Cubic CsRbSCl6 from first principles

This crystal was built from CsRbTeCl6 (F-43m; itself made from Rb2TeCl6 by substitution) by replacing Te by S.

Method
PBEsol: plane-wave DFT (GPAW), gave the structure
PET-MAD-S 1.6: machine-learned potential, relaxed for itself
r2SCAN: meta-GGA DFT (VASP), at the PBEsol geometry

The formation energy's elemental references include the S8 molecule.

Properties
Property | PBEsol | PET-MAD-S 1.6 | r2SCAN
Band gap (eV) | 2.17 | n/a | 2.35
Formation energy (eV/atom) | −1.136 | −1.239 | n/a
Volume per atom (Å³) | 27.47 | 28.89 | n/a
Bulk modulus (GPa) | 14 | 13 | n/a
Harmonic-mean electron mass (m_e) | 0.567 | n/a | 0.583

In PBEsol the gap is indirect; the valence edge is mainly Cl p; the conduction edge is mainly S p and Cl p. PBE in the program VASP disagrees on the harmonic-mean electron mass, giving 0.737 m_e.

Stability
At 0 K, PBEsol finds no imaginary vibration at the zone centre.

Structure
The crystal is cubic (F-43m). Its primitive cell in JSON:
{"lattice_angstrom": [[0.0, 4.9813, 4.9813], [4.9813, 0.0, 4.9813], [4.9813, 4.9813, 0.0]], "species": ["Cl", "Cl", "Cl", "Cl", "Cl", "Cl", "Rb", "S", "Cs"], "fractional": [[0.2326, 0.7674, 0.2326], [0.7674, 0.7674, 0.2326], [0.2326, 0.2326, 0.7674], [0.7674, 0.2326, 0.7674], [0.2326, 0.7674, 0.7674], [0.7674, 0.2326, 0.2326], [0.75, 0.75, 0.75], [0.0, 0.0, 0.0], [0.25, 0.25, 0.25]]}

Computing times, on virtual CPUs of a shared server
Method | k-points | One run
PBEsol (GPAW) | 4×4×4 | 57 s on 2 CPUs
PBE (VASP) | 4×4×4 | not given
r2SCAN (VASP) | 4×4×4 | not given
PET-MAD-S 1.6 | n/a | under 1 s on 1 CPU
One run is the wall time to compute the 9-atom cell from scratch, at fixed geometry with those k-points, plus any analysis of its bands, orbitals and charges, which differs between methods.